Relaxed structures: W3MoN4

In W3MoN4, every W atom was replaced by Ti, V or Ta. Each began in the structure of W3MoN4, and the atoms and the lattice relaxed within its symmetry.

W3MoN4 (P-6m2), relaxed in PBEsol (our DFT code):
{"group": "P-6m2", "cell": {"a": 5.687, "c": 2.863}, "sites": [["Mo", "1b", 0, 0, 0.5], ["N", "1c", "1/3", "2/3", 0], ["N", "3j", 0.3379, 0.169, 0], ["W", "3k", 0.5022, 0.0045, 0.5]]}

W3MoN4 (P-6m2), relaxed in AM05 (VASP):
{"group": "P-6m2", "cell": {"a": 5.681, "c": 2.862}, "sites": [["Mo", "1b", 0, 0, 0.5], ["N", "1c", "1/3", "2/3", 0], ["N", "3j", 0.3375, 0.1687, 0], ["W", "3k", 0.5023, 0.0045, 0.5]]}

W3MoN4 (P-6m2), relaxed in SOGGA11 (VASP):
{"group": "P-6m2", "cell": {"a": 5.706, "c": 2.859}, "sites": [["Mo", "1b", 0, 0, 0.5], ["N", "1c", "1/3", "2/3", 0], ["N", "3j", 0.3377, 0.1688, 0], ["W", "3k", 0.5027, 0.0053, 0.5]]}

W3MoN4 (P-6m2), relaxed in LAK (VASP):
{"group": "P-6m2", "cell": {"a": 5.757, "c": 2.92}, "sites": [["Mo", "1b", 0, 0, 0.5], ["N", "1c", "1/3", "2/3", 0], ["N", "3j", 0.3388, 0.1694, 0], ["W", "3k", 0.5043, 0.0086, 0.5]]}

W3MoN4 (P-6m2), relaxed in HSE06 (our DFT code):
{"group": "P-6m2", "cell": {"a": 5.674, "c": 2.872}, "sites": [["Mo", "1b", 0, 0, 0.5], ["N", "1c", "1/3", "2/3", 0], ["N", "3j", 0.3368, 0.1684, 0], ["W", "3k", 0.505, 0.01, 0.5]]}

W3MoN4 (P-6m2), relaxed in HISS+SOC (our DFT code):
{"group": "P-6m2", "cell": {"a": 5.654, "c": 2.864}, "sites": [["Mo", "1b", 0, 0, 0.5], ["N", "1c", "1/3", "2/3", 0], ["N", "3j", 0.3365, 0.1683, 0], ["W", "3k", 0.5057, 0.0115, 0.5]]}

Ti3MoN4 (P-6m2), relaxed in PBEsol (our DFT code):
{"group": "P-6m2", "cell": {"a": 5.704, "c": 2.712}, "sites": [["Mo", "1b", 0, 0, 0.5], ["N", "1c", "1/3", "2/3", 0], ["N", "3j", 0.3351, 0.1675, 0], ["Ti", "3k", 0.0066, 0.5033, 0.5]]}

Ti3MoN4 (P-6m2), relaxed in SOGGA11 (VASP):
{"group": "P-6m2", "cell": {"a": 5.753, "c": 2.722}, "sites": [["Mo", "1b", 0, 0, 0.5], ["N", "1c", "1/3", "2/3", 0], ["N", "3j", 0.3313, 0.1657, 0], ["Ti", "3k", 0.0065, 0.5032, 0.5]]}

Ti3MoN4 (P-6m2), relaxed in LAK (VASP):
{"group": "P-6m2", "cell": {"a": 5.805, "c": 2.756}, "sites": [["Mo", "1b", 0, 0, 0.5], ["N", "1c", "1/3", "2/3", 0], ["N", "3j", 0.3393, 0.1696, 0], ["Ti", "3k", 0.0082, 0.5041, 0.5]]}

Ti3MoN4 (P-6m2), relaxed in HSE06 (our DFT code):
{"group": "P-6m2", "cell": {"a": 5.714, "c": 2.711}, "sites": [["Mo", "1b", 0, 0, 0.5], ["N", "1c", "1/3", "2/3", 0], ["N", "3j", 0.3381, 0.169, 0], ["Ti", "3k", 0.009, 0.5045, 0.5]]}

Ti3MoN4 (P-6m2), relaxed in HISS+SOC (our DFT code):
{"group": "P-6m2", "cell": {"a": 5.693, "c": 2.703}, "sites": [["Mo", "1b", 0, 0, 0.5], ["N", "1c", "1/3", "2/3", 0], ["N", "3j", 0.3394, 0.1697, 0], ["Ti", "3k", 0.0098, 0.5049, 0.5]]}

V3MoN4 (P-6m2), relaxed in SOGGA11 (VASP):
{"group": "P-6m2", "cell": {"a": 5.561, "c": 2.679}, "sites": [["Mo", "1b", 0, 0, 0.5], ["N", "1c", "1/3", "2/3", 0], ["N", "3j", 0.3382, 0.1691, 0], ["V", "3k", 0.0019, 0.501, 0.5]]}

V3MoN4 (P-6m2), relaxed in LAK (VASP):
{"group": "P-6m2", "cell": {"a": 5.593, "c": 2.708}, "sites": [["Mo", "1b", 0, 0, 0.5], ["N", "1c", "1/3", "2/3", 0], ["N", "3j", 0.3426, 0.1713, 0], ["V", "3k", 0.0014, 0.5007, 0.5]]}

V3MoN4 (P-6m2), relaxed in HSE06 (our DFT code):
{"group": "P-6m2", "cell": {"a": 5.493, "c": 2.659}, "sites": [["Mo", "1b", 0, 0, 0.5], ["N", "1c", "1/3", "2/3", 0], ["N", "3j", 0.3424, 0.1712, 0], ["V", "3k", 0.0017, 0.5009, 0.5]]}

V3MoN4 (P-6m2), relaxed in HISS+SOC (our DFT code):
{"group": "P-6m2", "cell": {"a": 5.466, "c": 2.649}, "sites": [["Mo", "1b", 0, 0, 0.5], ["N", "1c", "1/3", "2/3", 0], ["N", "3j", 0.342, 0.171, 0], ["V", "3k", 0.0019, 0.5009, 0.5]]}

Ta3MoN4 (P-6m2), relaxed in PBEsol (our DFT code):
{"group": "P-6m2", "cell": {"a": 5.818, "c": 2.852}, "sites": [["Mo", "1b", 0, 0, 0.5], ["N", "1c", "1/3", "2/3", 0], ["N", "3j", 0.3352, 0.1676, 0], ["Ta", "3k", 0.5006, 0.0012, 0.5]]}

Ta3MoN4 (P-6m2), relaxed in AM05 (VASP):
{"group": "P-6m2", "cell": {"a": 5.811, "c": 2.849}, "sites": [["Mo", "1b", 0, 0, 0.5], ["N", "1c", "1/3", "2/3", 0], ["N", "3j", 0.3349, 0.1674, 0], ["Ta", "3k", 0.5006, 0.0011, 0.5]]}

Ta3MoN4 (P-6m2), relaxed in SOGGA11 (VASP):
{"group": "P-6m2", "cell": {"a": 5.846, "c": 2.857}, "sites": [["Mo", "1b", 0, 0, 0.5], ["N", "1c", "1/3", "2/3", 0], ["N", "3j", 0.3345, 0.1673, 0], ["Ta", "3k", 0.5008, 0.0015, 0.5]]}

Ta3MoN4 (P-6m2), relaxed in LAK (VASP):
{"group": "P-6m2", "cell": {"a": 5.896, "c": 2.9}, "sites": [["Mo", "1b", 0, 0, 0.5], ["N", "1c", "1/3", "2/3", 0], ["N", "3j", 0.3381, 0.169, 0], ["Ta", "3k", 0.5011, 0.0022, 0.5]]}

Ta3MoN4 (P-6m2), relaxed in HSE06 (our DFT code):
{"group": "P-6m2", "cell": {"a": 5.825, "c": 2.851}, "sites": [["Mo", "1b", 0, 0, 0.5], ["N", "1c", "1/3", "2/3", 0], ["N", "3j", 0.3352, 0.1676, 0], ["Ta", "3k", 0.5007, 0.0015, 0.5]]}

Ta3MoN4 (P-6m2), relaxed in HISS+SOC (our DFT code):
{"group": "P-6m2", "cell": {"a": 5.804, "c": 2.845}, "sites": [["Mo", "1b", 0, 0, 0.5], ["N", "1c", "1/3", "2/3", 0], ["N", "3j", 0.3358, 0.1679, 0], ["Ta", "3k", 0.501, 0.002, 0.5]]}

Ti3MoN4 (P-6m2), held on the lattice of W3MoN4, relaxed in r2SCAN (our DFT code):
{"group": "P-6m2", "cell": {"a": 5.709, "c": 2.88}, "sites": [["Mo", "1b", 0, 0, 0.5], ["N", "1c", "1/3", "2/3", 0], ["N", "3j", 0.3353, 0.1677, 0], ["Ti", "3k", 0.0087, 0.5043, 0.5]]}

Ti3MoN4 (P-6m2), held on the lattice of W3MoN4, relaxed in PBEsol (our DFT code):
{"group": "P-6m2", "cell": {"a": 5.687, "c": 2.863}, "sites": [["Mo", "1b", 0, 0, 0.5], ["N", "1c", "1/3", "2/3", 0], ["N", "3j", 0.3332, 0.1666, 0], ["Ti", "3k", 0.007, 0.5035, 0.5]]}

Ti3MoN4 (P-6m2), held on the lattice of W3MoN4, relaxed in SOGGA11 (VASP):
{"group": "P-6m2", "cell": {"a": 5.705, "c": 2.86}, "sites": [["Mo", "1b", 0, 0, 0.5], ["N", "1c", "1/3", "2/3", 0], ["N", "3j", 0.3303, 0.1651, 0], ["Ti", "3k", 0.0068, 0.5034, 0.5]]}

Ti3MoN4 (P-6m2), held on the lattice of W3MoN4, relaxed in LAK (VASP):
{"group": "P-6m2", "cell": {"a": 5.758, "c": 2.919}, "sites": [["Mo", "1b", 0, 0, 0.5], ["N", "1c", "1/3", "2/3", 0], ["N", "3j", 0.3377, 0.1689, 0], ["Ti", "3k", 0.0089, 0.5045, 0.5]]}

Ti3MoN4 (P-6m2), held on the lattice of W3MoN4, relaxed in HSE06 (our DFT code):
{"group": "P-6m2", "cell": {"a": 5.674, "c": 2.871}, "sites": [["Mo", "1b", 0, 0, 0.5], ["N", "1c", "1/3", "2/3", 0], ["N", "3j", 0.3365, 0.1682, 0], ["Ti", "3k", 0.0101, 0.505, 0.5]]}

Ti3MoN4 (P-6m2), held on the lattice of W3MoN4, relaxed in HISS+SOC (our DFT code):
{"group": "P-6m2", "cell": {"a": 5.654, "c": 2.864}, "sites": [["Mo", "1b", 0, 0, 0.5], ["N", "1c", "1/3", "2/3", 0], ["N", "3j", 0.3375, 0.1687, 0], ["Ti", "3k", 0.0109, 0.5055, 0.5]]}
